Relaxed structures: Ge3Si3N8

Biaxial strain was applied to Ge3Si3N8 in the (10-10) plane. Positive strain is tensile. Indices refer to the conventional cell of the ordered crystal (R3). On the cubic axes of the simpler crystal in which Si and Ge aren't told apart, (10-10) is of the type {211}. The atoms and the rest of the lattice relaxed, so that the only stress is the imposed one.

Ge3Si3N8 (R3), -1% biaxial strain in the (10-10) plane, relaxed in PBEsol (VASP):
14
Lattice="0.001 -1.8768 5.4425 -4.6402 -1.9107 -2.734 4.6392 -1.9107 -2.7323" pbc="T T T"
Ge 0.557 -3.341 -3.748
N -2.05 -3.858 -1.593
N 2.052 -1.123 -1.486
Si -1.138 -2.376 -1.373
N -2.284 -1.12 -1.069
N 2.36 -3.849 -1.041
Si 1.739 -2.373 -0.332
N 0 -5.369 -0.019
N -0.002 -2.523 -0.004
Ge -3.462 -3.315 1.351
Si -0.584 -2.366 1.676
Ge 2.878 -3.314 2.354
N 0.24 -1.116 2.538
N -0.306 -3.844 2.578

Ge3Si3N8 (R3), +1% biaxial strain in the (10-10) plane, relaxed in PBEsol (VASP):
14
Lattice="-0.0009 -1.9586 5.3816 -4.733 -1.9274 -2.6788 4.7338 -1.9274 -2.6803" pbc="T T T"
Ge 0.578 -3.377 -3.65
N -2.08 -3.924 -1.537
N 2.072 -1.144 -1.467
Si -1.177 -2.414 -1.334
N 2.415 -3.931 -0.974
N -2.335 -1.148 -1.026
Si 1.763 -2.417 -0.321
N 0 -5.464 0.017
N 0.002 -2.562 0.004
Ge -3.512 -3.401 1.362
Si -0.6 -2.423 1.682
Ge 2.957 -3.402 2.329
N 0.256 -1.151 2.509
N -0.338 -3.936 2.563

Ge3Si3N8 (R3), +2% biaxial strain in the (10-10) plane, relaxed in PBEsol (VASP):
14
Lattice="-0.0015 -1.9969 5.3522 -4.7795 -1.9371 -2.6533 4.781 -1.9371 -2.656" pbc="T T T"
Ge 0.588 -3.397 -3.605
N -2.095 -3.957 -1.511
N 2.082 -1.154 -1.458
Si -1.196 -2.433 -1.316
N -2.361 -1.162 -1.007
N 2.442 -3.971 -0.943
Si 1.776 -2.439 -0.315
N -0.001 -5.514 0.033
N 0.005 -2.582 0.007
Ge -3.539 -3.442 1.367
Si -0.608 -2.451 1.684
Ge 2.996 -3.446 2.318
N 0.264 -1.168 2.494
N -0.352 -3.98 2.555

Ge3Si3N8 (R3), +2% biaxial strain in the (10-10) plane, other dimensions held, relaxed in PBEsol (VASP):
14
Lattice="0 -1.957 5.4116 -4.7803 -1.957 -2.7058 4.7803 -1.957 -2.7058" pbc="T T T"
Ge 0.584 -3.421 -3.691
N -2.091 -3.974 -1.572
N 2.081 -1.166 -1.49
Si -1.192 -2.444 -1.353
N 2.438 -3.977 -0.98
N -2.357 -1.17 -1.022
Si 1.781 -2.444 -0.331
N 0.001 -5.501 -0.005
N 0.001 -2.572 -0.005
Ge -3.545 -3.43 1.356
Si -0.607 -2.436 1.686
Ge 2.99 -3.433 2.335
N 0.269 -1.158 2.513
N -0.352 -3.97 2.559
